Relaxed structures: Ag4SiCO6

In Ag4SiCO6, every O atom was replaced by S or Se. Each began in the structure of Ag4SiCO6, and the atoms and the lattice relaxed within its symmetry.

Ag4SiCO6 (Pm), relaxed in SCAN (VASP):
{"group": "Pm", "cell": {"a": 2.954, "b": 10.193, "c": 4.958, "beta": 92.66}, "sites": [["Ag", "2c", 0.2463, 0.3097, 0.2179], ["Ag", "2c", 0.7575, 0.1765, 0.7978], ["C", "1a", 0.1269, 0, 0.2757], ["O", "1a", 0.9492, 0, 0.0299], ["O", "1b", 0.2635, 0.5, 0.9394], ["O", "2c", 0.2131, 0.1086, 0.3972], ["O", "2c", 0.7386, 0.3659, 0.588], ["Si", "1b", 0.7493, 0.5, 0.7531]]}

Ag4SiCO6 (Pm), relaxed in LDA (SIESTA):
{"group": "Pm", "cell": {"a": 2.899, "b": 10.052, "c": 4.873, "beta": 92.11}, "sites": [["Ag", "2c", 0.2379, 0.3099, 0.2118], ["Ag", "2c", 0.749, 0.1754, 0.7989], ["C", "1a", 0.1388, 0, 0.2793], ["O", "1a", 0.952, 0, 0.0294], ["O", "1b", 0.2577, 0.5, 0.9477], ["O", "2c", 0.229, 0.111, 0.4027], ["O", "2c", 0.7368, 0.3635, 0.5829], ["Si", "1b", 0.7458, 0.5, 0.7508]]}

Ag4SiCS6 (Pm), relaxed in PBEsol (VASP):
{"group": "Pm", "cell": {"a": 3.606, "b": 11.601, "c": 5.625, "beta": 92.43}, "sites": [["Ag", "2c", 0.1772, 0.3113, 0.2119], ["Ag", "2c", 0.862, 0.1793, 0.7936], ["C", "1a", 0.1383, 0, 0.2579], ["S", "1a", 0.8854, 0, 0.9959], ["S", "1b", 0.227, 0.5, 0.0187], ["S", "2c", 0.264, 0.1247, 0.4005], ["S", "2c", 0.7103, 0.3501, 0.5726], ["Si", "1b", 0.7224, 0.5, 0.7703]]}

Ag4SiCSe6 (Pm), relaxed in PBEsol (VASP):
{"group": "Pm", "cell": {"a": 3.98, "b": 12.321, "c": 5.603, "beta": 94.79}, "sites": [["Ag", "2c", 0.1615, 0.3119, 0.2103], ["Ag", "2c", 0.8799, 0.1787, 0.7915], ["C", "1a", 0.1253, 0, 0.2696], ["Se", "1a", 0.8262, 0, 0.9999], ["Se", "1b", 0.2474, 0.5, 0.0187], ["Se", "2c", 0.2739, 0.1285, 0.4186], ["Se", "2c", 0.7177, 0.3472, 0.5517], ["Si", "1b", 0.7351, 0.5, 0.7674]]}

Ag4SiCSe6 (Pm), relaxed in SCAN (VASP):
{"group": "Pm", "cell": {"a": 3.865, "b": 12.359, "c": 5.873, "beta": 92.74}, "sites": [["Ag", "2c", 0.1476, 0.3075, 0.2046], ["Ag", "2c", 0.8977, 0.1834, 0.7976], ["C", "1a", 0.1351, 0, 0.2528], ["Se", "1a", 0.8685, 0, 0.9848], ["Se", "1b", 0.2227, 0.5, 0.0315], ["Se", "2c", 0.2735, 0.1268, 0.3997], ["Se", "2c", 0.7059, 0.3497, 0.5749], ["Si", "1b", 0.7243, 0.5, 0.7773]]}

Ag4SiCSe6 (Pm), relaxed in LDA (SIESTA) (doubtful: it relaxed to a cell whose proportions differ from the given one's by over 8%):
{"group": "Pm", "cell": {"a": 3.821, "b": 12.559, "c": 5.457, "beta": 94.29}, "sites": [["Ag", "2c", 0.1529, 0.303, 0.1817], ["Ag", "2c", 0.8493, 0.1778, 0.7904], ["C", "1a", 0.1388, 0, 0.2755], ["Se", "1a", 0.8169, 0, 0.0031], ["Se", "1b", 0.2721, 0.5, 0.044], ["Se", "2c", 0.284, 0.1291, 0.426], ["Se", "2c", 0.7239, 0.3492, 0.5539], ["Si", "1b", 0.7523, 0.5, 0.7735]]}
